Relaxed structures from a DFT study of Y on Hf's site in HfS2 (P-3m1)

They can include metastable forms and reference structures, such as a clean host or a free molecule. Learned potentials proposed many of the starting structures, and made any amorphous part.

A periodic cell (Hf17S36Y, charge -1), relaxed in r2SCAN+rVV10:
54
Lattice="10.8913 0 0 5.4457 9.4321 0 0 0 11.7602" pbc="T T T"
Hf 3.633 0.003 0.003
Hf 5.452 3.144 0.001
Hf 9.08 3.151 0.004
Hf 3.642 6.285 0.004
Hf 10.899 6.291 0.001
S 3.644 2.104 1.441
S 7.256 2.103 1.441
S 5.453 5.233 1.444
S 9.088 5.245 1.43
S 12.702 5.241 1.425
S 10.894 8.376 1.427
S 10.897 2.234 1.462
S 7.387 8.314 1.463
S 14.406 8.318 1.464
S 1.816 1.048 4.454
S 5.446 1.046 4.452
S 9.077 1.049 4.454
S 3.631 4.194 4.452
S 7.263 4.195 4.451
S 10.891 4.195 4.456
S 5.447 7.336 4.452
S 9.078 7.336 4.453
S 12.706 7.336 4.455
Hf 7.262 -0.001 5.881
Hf 1.815 3.144 5.88
Hf 5.447 3.144 5.877
Hf 9.076 3.144 5.881
Hf 3.631 6.29 5.88
Hf 7.262 6.29 5.88
Hf 10.891 6.29 5.883
Hf 5.446 9.431 5.88
Hf 9.076 9.43 5.88
S 3.632 2.095 7.304
S 7.26 2.095 7.306
S 10.891 2.095 7.307
S 5.446 5.239 7.304
S 9.075 5.239 7.309
S 12.707 5.24 7.309
S 7.261 8.384 7.308
S 10.892 8.385 7.31
S 14.522 8.384 7.308
S 1.943 1.117 10.29
S 5.449 1.06 10.334
S 8.955 1.12 10.297
S 3.64 4.191 10.334
S 7.261 4.186 10.33
S 10.895 4.204 10.318
S 5.449 7.191 10.296
S 9.089 7.332 10.317
S 12.703 7.33 10.321
Hf 1.819 3.143 11.757
Hf 7.275 6.283 11.756
Y 5.451 9.431 11.755
Hf 12.712 9.429 11.757

A periodic cell (Hf17S36Y, charge +1), relaxed in r2SCAN+rVV10:
54
Lattice="10.8913 0 0 5.4457 9.4321 0 0 0 11.7602" pbc="T T T"
Hf 9.093 9.397 0.037
Hf 5.508 3.116 0.109
Hf 7.316 6.289 0.059
Hf 10.924 6.261 0.078
S 7.231 8.408 1.296
S 12.807 5.189 1.419
S 10.4 1.475 1.498
S 3.566 2.09 1.475
S 7.197 2.131 1.518
S 9.115 5.175 1.465
S 5.431 5.301 1.48
S 10.951 8.382 1.463
S 14.774 9.09 1.489
S 3.615 4.203 4.443
S 1.804 1.046 4.462
S 5.445 1.037 4.458
S 9.055 1.06 4.524
S 7.272 4.203 4.457
S 10.878 4.189 4.466
S 9.07 7.342 4.459
S 5.44 7.351 4.462
S 12.706 7.353 4.465
Hf 3.627 0.006 5.893
Hf 7.242 0.004 5.933
Hf 10.886 0.006 5.907
Hf 5.442 3.15 5.856
Hf 12.707 3.148 5.888
Hf 9.064 3.156 5.931
Hf 7.256 6.293 5.891
Hf 10.885 6.294 5.895
Hf 14.519 6.289 5.889
S 3.639 2.109 7.308
S 7.226 2.117 7.33
S 10.898 2.105 7.346
S 5.439 5.23 7.31
S 12.701 5.244 7.331
S 9.071 5.258 7.346
S 7.26 8.386 7.339
S 10.875 8.382 7.349
S 14.519 8.376 7.347
S 8.802 1.203 10.137
S 2.155 1.206 10.16
S 5.488 6.974 10.173
S 3.688 4.188 10.272
S 5.448 1.114 10.366
S 10.913 4.093 10.436
S 7.216 4.164 10.371
S 9.165 7.292 10.36
S 12.784 7.363 10.432
Y 5.513 9.411 11.039
Hf 2.005 3.166 11.648
Hf 7.228 0.068 11.731
Hf 9.001 3.114 11.731
Hf 3.72 6.17 11.674

A periodic cell (Hf35S72Y, charge -1), relaxed in r2SCAN+rVV10:
108
Lattice="10.8913 -6.2881 -5.8801 0 12.5762 -5.8801 10.8913 6.2881 5.8801" pbc="T T T"
S 10.895 -2.073 -7.321
S 9.076 1.057 -7.318
S 12.714 1.057 -7.318
S 7.263 4.191 -7.314
S 10.896 4.193 -7.316
S 14.528 4.191 -7.315
S 5.456 7.328 -7.318
S 9.081 7.335 -7.316
S 12.71 7.335 -7.316
S 16.335 7.328 -7.318
S 3.655 10.467 -7.321
S 7.275 10.478 -7.318
S 10.896 10.482 -7.314
S 14.516 10.478 -7.318
S 18.135 10.468 -7.321
Hf 9.075 -3.136 -5.88
Hf 7.263 0.002 -5.88
Hf 10.896 0.005 -5.883
Hf 5.45 3.143 -5.88
Hf 9.079 3.144 -5.882
Hf 12.713 3.144 -5.883
Hf 3.636 6.285 -5.88
Hf 7.265 6.286 -5.883
Hf 10.896 6.288 -5.886
Hf 14.527 6.286 -5.883
Hf 1.824 9.422 -5.881
Hf 5.454 9.429 -5.883
Hf 9.082 9.434 -5.883
Hf 12.71 9.433 -5.883
Hf 16.337 9.429 -5.883
S 10.896 -4.036 -4.418
S 9.069 -1.009 -4.448
S 12.722 -1.008 -4.447
S 7.264 2.106 -4.446
S 10.896 2.106 -4.448
S 14.527 2.106 -4.446
S 5.458 5.234 -4.446
S 9.083 5.241 -4.449
S 12.709 5.241 -4.449
S 16.333 5.234 -4.446
S 3.663 8.355 -4.448
S 7.274 8.379 -4.449
S 10.896 8.381 -4.449
S 14.517 8.378 -4.448
S 18.128 8.354 -4.448
S 1.954 11.45 -4.419
S 19.836 11.449 -4.416
S 5.49 11.517 -4.447
S 9.09 11.524 -4.446
S 12.701 11.524 -4.446
S 16.302 11.518 -4.448
S 1.955 1.126 -1.462
S 19.835 1.127 -1.465
S 10.896 16.611 -1.464
S 5.49 1.058 -1.433
S 9.09 1.052 -1.434
S 12.701 1.052 -1.434
S 16.302 1.058 -1.432
S 3.664 4.221 -1.433
S 7.274 4.197 -1.432
S 10.895 4.194 -1.431
S 14.517 4.197 -1.432
S 18.127 4.221 -1.433
S 5.458 7.342 -1.434
S 9.083 7.334 -1.431
S 12.709 7.334 -1.431
S 16.333 7.342 -1.434
S 7.264 10.469 -1.434
S 10.896 10.469 -1.432
S 14.527 10.47 -1.434
S 9.069 13.584 -1.432
S 12.722 13.584 -1.433
Y 0.002 0 -0.002
Hf 3.646 0 0
Hf 7.268 0 0
Hf 10.896 0 0
Hf 14.523 0 0
Hf 18.147 0 0
Hf 5.454 3.146 0.003
Hf 9.082 3.142 0.003
Hf 12.71 3.142 0.002
Hf 16.337 3.146 0.003
Hf 1.825 3.154 0
Hf 3.636 6.29 0
Hf 7.264 6.29 0.003
Hf 10.896 6.288 0.006
Hf 14.527 6.29 0.003
Hf 5.449 9.432 0
Hf 9.079 9.431 0.002
Hf 12.713 9.431 0.003
Hf 7.264 12.573 0
Hf 10.896 12.571 0.003
Hf 9.075 15.711 0
S 3.655 2.108 1.44
S 7.275 2.097 1.438
S 10.896 2.094 1.434
S 14.516 2.097 1.438
S 18.135 2.108 1.441
S 5.456 5.248 1.437
S 9.081 5.24 1.436
S 12.71 5.24 1.436
S 16.335 5.248 1.438
S 7.263 8.385 1.433
S 10.896 8.383 1.436
S 14.528 8.384 1.434
S 9.077 11.518 1.438
S 12.714 11.518 1.438
S 10.895 14.648 1.441

A periodic cell (Hf17S36Y, charge -1), relaxed in HSE06:
54
Lattice="10.8913 0 0 5.4457 9.4321 0 0 0 11.7602" pbc="T T T"
Hf 3.631 0.003 0.002
Hf 1.822 3.144 0
Hf 5.448 3.135 0.001
Hf 9.078 3.141 0.002
Hf 3.635 6.293 0.002
Hf 10.906 6.29 0
S 3.64 2.099 1.448
S 7.257 2.099 1.447
S 5.447 5.231 1.441
S 9.086 5.244 1.426
S 12.707 5.242 1.433
S 10.898 8.382 1.426
S 10.899 2.223 1.461
S 7.374 8.324 1.461
S 14.421 8.324 1.468
S 1.815 1.05 4.447
S 5.448 1.048 4.447
S 9.077 1.049 4.447
S 3.628 4.192 4.446
S 7.264 4.191 4.449
S 10.893 4.192 4.452
S 5.445 7.339 4.45
S 9.078 7.337 4.455
S 12.708 7.336 4.454
Hf 3.63 0.005 5.88
Hf 7.263 0.002 5.88
Hf 10.892 0.003 5.879
Hf 1.817 3.143 5.88
Hf 5.444 3.145 5.877
Hf 9.078 3.142 5.88
Hf 3.632 6.286 5.881
Hf 7.259 6.286 5.88
Hf 10.894 6.286 5.885
S 3.632 2.099 7.311
S 7.259 2.099 7.308
S 10.893 2.097 7.312
S 5.445 5.236 7.31
S 9.074 5.238 7.311
S 12.711 5.237 7.313
S 7.261 8.384 7.309
S 10.891 8.386 7.31
S 14.523 8.383 7.309
S 5.453 1.049 10.332
S 1.928 1.112 10.296
S 8.971 1.111 10.291
S 3.643 4.194 10.333
S 7.257 4.188 10.333
S 10.894 4.198 10.318
S 5.445 7.209 10.296
S 9.09 7.332 10.318
S 12.704 7.337 10.311
Y 0.002 0.001 11.756
Hf 7.267 6.29 11.756
Hf 12.723 9.43 11.757

A periodic cell (Hf17S36Y, net moment 1 μB), relaxed in HSE06:
54
Lattice="10.8913 0 0 5.4457 9.4321 0 0 0 11.7602" pbc="T T T"
Hf 3.634 0.002 0.001
Hf 1.824 3.146 -0.001
Hf 5.451 3.135 0.001
Hf 9.075 3.145 0.003
Hf 3.634 6.29 0.002
Hf 10.903 6.291 0.001
Hf 12.719 9.431 -0.001
S 3.639 2.098 1.447
S 7.256 2.1 1.448
S 5.447 5.232 1.441
S 9.085 5.245 1.431
S 12.705 5.243 1.435
S 10.896 8.382 1.43
S 10.897 2.227 1.46
S 7.376 8.322 1.462
S 14.418 8.324 1.468
S 1.815 1.049 4.444
S 5.447 1.048 4.444
S 9.077 1.048 4.443
S 3.629 4.191 4.444
S 7.263 4.19 4.446
S 10.894 4.192 4.448
S 5.445 7.338 4.447
S 12.708 7.335 4.449
S 9.076 7.337 4.45
Hf 3.63 0.005 5.88
Hf 7.263 0.002 5.879
Hf 10.892 0.003 5.879
Hf 1.816 3.142 5.88
Hf 5.446 3.144 5.878
Hf 9.079 3.142 5.88
Hf 3.633 6.287 5.881
Hf 7.259 6.287 5.881
Hf 10.893 6.287 5.883
S 3.632 2.1 7.316
S 7.261 2.099 7.313
S 10.893 2.098 7.316
S 5.445 5.237 7.314
S 9.075 5.239 7.314
S 12.709 5.238 7.315
S 7.261 8.386 7.313
S 10.892 8.387 7.313
S 14.523 8.384 7.313
S 5.454 1.049 10.328
S 1.931 1.112 10.295
S 8.969 1.113 10.291
S 3.645 4.192 10.33
S 7.258 4.187 10.327
S 10.894 4.197 10.318
S 5.448 7.205 10.297
S 9.091 7.331 10.316
S 12.704 7.337 10.313
Y 0.003 0 11.756
Hf 7.27 6.286 11.756

A periodic cell (Hf17S36Y, charge +1), relaxed in HSE06:
54
Lattice="10.8913 0 0 5.4457 9.4321 0 0 0 11.7602" pbc="T T T"
Hf 9.093 9.398 0.042
Hf 5.508 3.119 0.112
Hf 7.317 6.29 0.062
Hf 10.93 6.258 0.085
S 7.216 8.418 1.282
S 12.815 5.189 1.419
S 10.396 1.461 1.487
S 3.574 2.09 1.48
S 7.197 2.126 1.524
S 9.116 5.174 1.467
S 5.435 5.297 1.484
S 10.952 8.382 1.464
S 14.771 9.084 1.476
S 3.616 4.202 4.442
S 1.806 1.048 4.463
S 5.444 1.038 4.456
S 9.055 1.059 4.518
S 7.272 4.202 4.455
S 10.876 4.192 4.466
S 5.44 7.348 4.462
S 9.069 7.342 4.457
S 12.703 7.353 4.465
Hf 3.628 0.005 5.89
Hf 7.239 0.003 5.931
Hf 10.889 0.004 5.904
Hf 5.442 3.15 5.854
Hf 9.063 3.159 5.929
Hf 12.705 3.15 5.885
Hf 7.257 6.293 5.888
Hf 10.883 6.296 5.892
Hf 14.517 6.289 5.886
S 3.636 2.108 7.304
S 7.228 2.116 7.328
S 10.896 2.104 7.341
S 5.439 5.233 7.305
S 12.699 5.245 7.325
S 9.071 5.261 7.341
S 7.262 8.384 7.335
S 10.871 8.381 7.345
S 14.519 8.378 7.341
S 8.801 1.202 10.146
S 2.151 1.204 10.169
S 5.49 6.976 10.178
S 3.698 4.19 10.268
S 5.444 1.118 10.367
S 7.215 4.165 10.374
S 9.167 7.291 10.37
S 12.788 7.364 10.441
S 10.915 4.085 10.452
Y 5.506 9.413 11.04
Hf 7.22 0.072 11.733
Hf 8.993 3.114 11.74
Hf 2.018 3.167 11.652
Hf 3.726 6.175 11.68

A periodic cell (Hf17S36Y, charge -1), relaxed in DD-RSH-CAM:
54
Lattice="10.8913 0 0 5.4457 9.4321 0 0 0 11.7602" pbc="T T T"
Hf 3.628 0.002 0.002
Hf 1.82 3.143 0
Hf 5.448 3.136 0.001
Hf 9.079 3.14 0.002
Hf 3.636 6.295 0.002
Hf 10.906 6.289 0
S 5.448 5.232 1.445
S 9.085 5.244 1.43
S 12.708 5.241 1.437
S 10.898 8.382 1.429
S 3.639 2.099 1.452
S 7.258 2.099 1.451
S 10.899 2.219 1.465
S 7.37 8.326 1.466
S 14.426 8.326 1.473
S 1.815 1.05 4.443
S 5.447 1.048 4.443
S 9.078 1.049 4.443
S 3.628 4.192 4.442
S 7.264 4.191 4.444
S 10.893 4.192 4.447
S 5.446 7.339 4.446
S 12.707 7.335 4.449
S 9.078 7.336 4.451
Hf 3.63 0.005 5.88
Hf 7.263 0.002 5.88
Hf 10.892 0.003 5.88
Hf 1.816 3.144 5.88
Hf 5.444 3.145 5.876
Hf 9.079 3.143 5.88
Hf 3.632 6.286 5.881
Hf 7.26 6.286 5.88
Hf 10.894 6.285 5.885
S 3.632 2.1 7.314
S 7.259 2.099 7.312
S 10.893 2.097 7.317
S 5.446 5.237 7.315
S 9.074 5.238 7.317
S 12.711 5.237 7.318
S 7.261 8.384 7.314
S 10.891 8.386 7.314
S 14.524 8.383 7.314
S 5.453 1.048 10.329
S 1.923 1.11 10.292
S 8.975 1.11 10.287
S 3.642 4.194 10.329
S 7.258 4.189 10.329
S 10.893 4.197 10.313
S 5.446 7.213 10.292
S 9.09 7.332 10.313
S 12.704 7.336 10.307
Y 0.002 0 11.756
Hf 7.267 6.291 11.756
Hf 12.726 9.43 11.758

A periodic cell (Hf17S36Y, net moment 1 μB), relaxed in DD-RSH-CAM:
54
Lattice="10.8913 0 0 5.4457 9.4321 0 0 0 11.7602" pbc="T T T"
Hf 3.632 0.001 0.001
Hf 1.823 3.145 -0.001
Hf 5.451 3.136 0.001
Hf 9.076 3.145 0.003
Hf 3.635 6.292 0.002
Hf 10.902 6.29 0.001
Hf 12.721 9.431 -0.001
S 5.448 5.234 1.446
S 9.085 5.245 1.437
S 12.705 5.243 1.439
S 10.897 8.382 1.434
S 3.639 2.098 1.45
S 7.257 2.1 1.453
S 10.897 2.222 1.463
S 7.371 8.324 1.467
S 14.423 8.327 1.473
S 1.815 1.049 4.439
S 5.447 1.048 4.441
S 9.078 1.048 4.439
S 3.629 4.191 4.44
S 7.263 4.19 4.441
S 10.894 4.192 4.443
S 5.445 7.338 4.442
S 9.076 7.336 4.446
S 12.708 7.334 4.444
Hf 3.63 0.004 5.88
Hf 7.263 0.002 5.879
Hf 10.892 0.003 5.88
Hf 1.815 3.143 5.88
Hf 5.446 3.144 5.877
Hf 9.079 3.143 5.88
Hf 3.633 6.287 5.881
Hf 7.259 6.287 5.881
Hf 10.892 6.286 5.883
S 3.631 2.1 7.319
S 7.261 2.099 7.317
S 10.893 2.098 7.321
S 5.445 5.237 7.319
S 9.075 5.239 7.319
S 12.71 5.238 7.32
S 7.26 8.385 7.318
S 10.892 8.387 7.317
S 14.523 8.384 7.318
S 5.454 1.048 10.325
S 1.926 1.11 10.29
S 8.973 1.112 10.287
S 3.645 4.192 10.326
S 7.258 4.187 10.322
S 10.894 4.196 10.313
S 5.448 7.209 10.293
S 9.09 7.33 10.311
S 12.704 7.337 10.309
Y 0.003 0 11.756
Hf 7.27 6.287 11.756

A periodic cell (Hf17S36Y, charge +1), relaxed in DD-RSH-CAM:
54
Lattice="10.8913 0 0 5.4457 9.4321 0 0 0 11.7602" pbc="T T T"
Hf 9.094 9.398 0.044
Hf 5.508 3.119 0.116
Hf 7.316 6.289 0.064
Hf 10.93 6.258 0.086
S 7.211 8.42 1.282
S 12.816 5.189 1.422
S 10.398 1.456 1.487
S 3.571 2.09 1.483
S 7.2 2.124 1.529
S 9.117 5.173 1.47
S 5.433 5.299 1.489
S 10.955 8.382 1.468
S 14.775 9.084 1.476
S 3.616 4.202 4.438
S 1.806 1.047 4.46
S 5.445 1.038 4.452
S 9.055 1.059 4.513
S 7.272 4.201 4.452
S 10.875 4.192 4.464
S 5.439 7.349 4.459
S 9.069 7.342 4.454
S 12.703 7.354 4.462
Hf 3.628 0.006 5.89
Hf 7.24 0.004 5.932
Hf 10.888 0.005 5.904
Hf 5.442 3.15 5.854
Hf 12.705 3.149 5.884
Hf 9.063 3.157 5.93
Hf 7.256 6.293 5.888
Hf 10.884 6.296 5.892
Hf 14.517 6.29 5.886
S 3.636 2.108 7.309
S 7.228 2.116 7.333
S 10.897 2.104 7.345
S 5.439 5.233 7.309
S 12.7 5.245 7.327
S 9.071 5.261 7.344
S 7.262 8.385 7.338
S 10.872 8.382 7.348
S 14.519 8.378 7.345
S 8.805 1.2 10.142
S 2.15 1.201 10.165
S 5.491 6.978 10.173
S 3.699 4.19 10.266
S 5.445 1.12 10.366
S 10.913 4.087 10.446
S 7.214 4.163 10.372
S 9.164 7.292 10.368
S 12.786 7.364 10.435
Y 5.506 9.412 11.037
Hf 7.222 0.071 11.733
Hf 8.995 3.113 11.74
Hf 2.015 3.167 11.65
Hf 3.725 6.178 11.68
